Relaxed structures: PdAu

In strained PdAu, one Pd atom in 16 was replaced by Ag, In or Pt. All runs used one cell of 32 atoms, in which the atoms and the lattice normal to the strained plane relaxed.

PdAu (R-3m), under +0.8% of biaxial strain in the (0001) plane ({111} on the underlying cubic axes), relaxed in PBEsol (VASP):
{"group": "R-3m", "cell": {"a": 2.84, "c": 13.606}, "sites": [["Au", "3a", 0, 0, 0], ["Pd", "3b", 0, 0, 0.5]]}

PdAu (R-3m), under +0.8% of biaxial strain in the (0001) plane ({111} on the underlying cubic axes), relaxed in r2SCAN (VASP):
{"group": "R-3m", "cell": {"a": 2.84, "c": 13.881}, "sites": [["Au", "3a", 0, 0, 0], ["Pd", "3b", 0, 0, 0.5]]}

Ag substituting for Pd in PdAu (R-3m), under +0.8% of biaxial strain in the (0001) plane ({111} on the underlying cubic axes), 1 in 16, relaxed in PBEsol (VASP):
{"group": "R-3m", "cell": {"a": 11.36, "c": 13.616}, "sites": [["Ag", "3b", 0, 0, 0.5], ["Au", "3a", 0, 0, 0], ["Au", "9e", 0, 0.5, 0], ["Au", "18f", 0, 0.2498, 0], ["Au", "18h", 0.0837, 0.1673, 0.6675], ["Pd", "9d", 0, 0.5, 0.5], ["Pd", "18g", 0, 0.2512, 0.5], ["Pd", "18h", 0.0833, 0.1666, 0.1665]]}

In substituting for Pd in PdAu (R-3m), under +0.8% of biaxial strain in the (0001) plane ({111} on the underlying cubic axes), 1 in 16, relaxed in PBEsol (VASP):
{"group": "R-3m", "cell": {"a": 11.36, "c": 13.671}, "sites": [["Au", "3a", 0, 0, 0], ["Au", "9e", 0, 0.5, 0], ["Au", "18f", 0, 0.2499, 0], ["Au", "18h", 0.084, 0.168, 0.6696], ["In", "3b", 0, 0, 0.5], ["Pd", "9d", 0, 0.5, 0.5], ["Pd", "18g", 0, 0.2499, 0.5], ["Pd", "18h", 0.0835, 0.167, 0.1657]]}

Pt substituting for Pd in PdAu (R-3m), under +0.8% of biaxial strain in the (0001) plane ({111} on the underlying cubic axes), 1 in 16, relaxed in PBEsol (VASP):
{"group": "R-3m", "cell": {"a": 11.36, "c": 13.612}, "sites": [["Au", "3a", 0, 0, 0], ["Au", "9e", 0, 0.5, 0], ["Au", "18f", 0, 0.2501, 0], ["Au", "18h", 0.0835, 0.1669, 0.6673], ["Pd", "9d", 0, 0.5, 0.5], ["Pd", "18g", 0, 0.2492, 0.5], ["Pd", "18h", 0.0834, 0.1668, 0.1664], ["Pt", "3b", 0, 0, 0.5]]}

Pt substituting for Pd in PdAu (R-3m), under +0.8% of biaxial strain in the (0001) plane ({111} on the underlying cubic axes), 1 in 16, relaxed in r2SCAN (VASP):
{"group": "R-3m", "cell": {"a": 11.36, "c": 13.884}, "sites": [["Au", "3a", 0, 0, 0], ["Au", "9e", 0, 0.5, 0], ["Au", "18f", 0, 0.2501, 0], ["Au", "18h", 0.0834, 0.1669, 0.6673], ["Pd", "9d", 0, 0.5, 0.5], ["Pd", "18g", 0, 0.2491, 0.5], ["Pd", "18h", 0.0834, 0.1667, 0.1664], ["Pt", "3b", 0, 0, 0.5]]}
